Computed properties of Hf2Te2Se5S3 (P1)

This crystal was derived from HfTeSe4 (C2/m) by replacing 37.5% of the Se by S in an ordered pattern.

How was it computed?
Structure relaxed by r2SCAN+D3(BJ) in our DFT code. Also run on that structure: the hybrid HSE06+D3(BJ) (VASP). Relaxed separately: rVV10 (our DFT code).

Computing times, on virtual CPUs of a shared AMD EPYC server
Method | k-points | One run
r2SCAN+D3(BJ) (our DFT code) | 4×4×4 | 2.6 min on 1 CPU
rVV10 (our DFT code) | 4×4×4 | 2.3 min on 1 CPU
SCAN (VASP) | 4×4×4 | not given
RS-DDH (our DFT code) | 3×3×2 | 67 s on 2 CPUs
HSE06+D3(BJ) (VASP) | 3×3×2 | not given
One run is the wall time to compute the 12-atom cell from scratch, at fixed geometry with those k-points, plus any analysis of its bands, orbitals and charges, which differs between methods. One run of RS-DDH (our DFT code) leaves out the run for its permittivity.

Spin-orbit coupling is left out of the properties listed below, though the crystal holds Te. The formation energy's elemental references include the S8 molecule.

Where are the atoms?
The crystal is triclinic, P1 (No. 1), with a = 7.164 Å, b = 7.212 Å, c = 7.553 Å, α = 104.8°, β = 105.7°, γ = 115.3°. Its sites are Se (0.459, 0.190, 0.663), (0.546, 0.815, 0.339), (0.547, 0.810, 0.838), (0.025, 0.283, 0.325), (0.968, 0.709, 0.670); S (0.442, 0.200, 0.164), (0.047, 0.268, 0.827), (0.958, 0.729, 0.174); Te (0.495, 0.496, 0.997), (0.495, 0.505, 0.499); Hf (0.015, 0.999, 0.005), (0.003, 0.997, 0.499).

What does the calculation predict?
Band gap (eV): r2SCAN+D3(BJ) gives 0.91, HSE06+D3(BJ) gives 1.16, rVV10 gives 0.65
Formation energy (eV/atom): r2SCAN+D3(BJ) gives −0.829, rVV10 gives −0.707
Volume per atom (Å³): r2SCAN+D3(BJ) gives 25.60, rVV10 gives 26.24
Bulk modulus (GPa): rVV10 gives 34

In r2SCAN+D3(BJ) the gap is direct in this ordered cell; the valence edge is mainly Se p.

What is known of its stability?
At 0 K, r2SCAN+D3(BJ) finds no imaginary vibration at the zone centre. Its r2SCAN+D3(BJ) energy of mixing from HfTeSe4 and HfTeS4 in the C2/m structure is −3 meV/atom.